Sc2Ni3Cu3 (R32)

Sc2Ni3Cu3 was modelled from Ti2Ni3Cu3 (R32) by replacing Ti by Sc.

How was it computed?
r2SCAN: meta-GGA DFT (VASP), gave the structure
MACE-MPA-0: machine-learned potential, relaxed for itself

Computing times, on virtual CPUs of a shared Intel Xeon server
Method | k-points | One run
r2SCAN (VASP) | 9×9×9 | 4.1 min on 4 CPUs
TPSS (VASP) | 9×9×9 | 8 min on 2 CPUs
SCAN+rVV10 (VASP) | 9×9×9 | 9.7 min on 2 CPUs
MACE-MPA-0 | n/a | under 1 s on 1 CPU
One run is the wall time to compute the 8-atom cell from scratch, at fixed geometry with those k-points, plus any analysis of its bands, orbitals and charges, which differs between methods.

A machine-learned potential finds that this structure, once disturbed, distorts and gains at least 11 meV per atom. The properties listed below are for a state with no moment on Ni. The density of states is a broadened average over interpolated bands, and can be 20% or more from the value at the Fermi level itself.

Where are the atoms?
The crystal is trigonal (R32). Its primitive cell in fractional coordinates:
a, b, c = 4.781, 4.781, 4.781 Å; α, β, γ = 95.47°, 95.47°, 95.47°
Sc 0.2136 0.2136 0.2136
Sc 0.7864 0.7864 0.7864
Ni 0.3125 0.6875 0
Ni 0 0.3125 0.6875
Ni 0.6875 0 0.3125
Cu 0.2517 0.7483 0.5
Cu 0.5 0.2517 0.7483
Cu 0.7483 0.5 0.2517

What is known of its stability?
At 0 K, MACE-MPA-0 finds it unstable, with imaginary vibration in a supercell of 64 atoms (down to 37i cm⁻¹).

What does the calculation predict?
Property | r2SCAN | MACE-MPA-0
Formation energy (eV/atom) | −0.270 | −0.301
Volume per atom (Å³) | 13.46 | 13.89
Bulk modulus (GPa) | n/a | 119
Density of states at E_F (states/eV per atom) | 0.56 | n/a

It has no band gap in r2SCAN, and the states at the Fermi level are mainly Ni d and Sc d.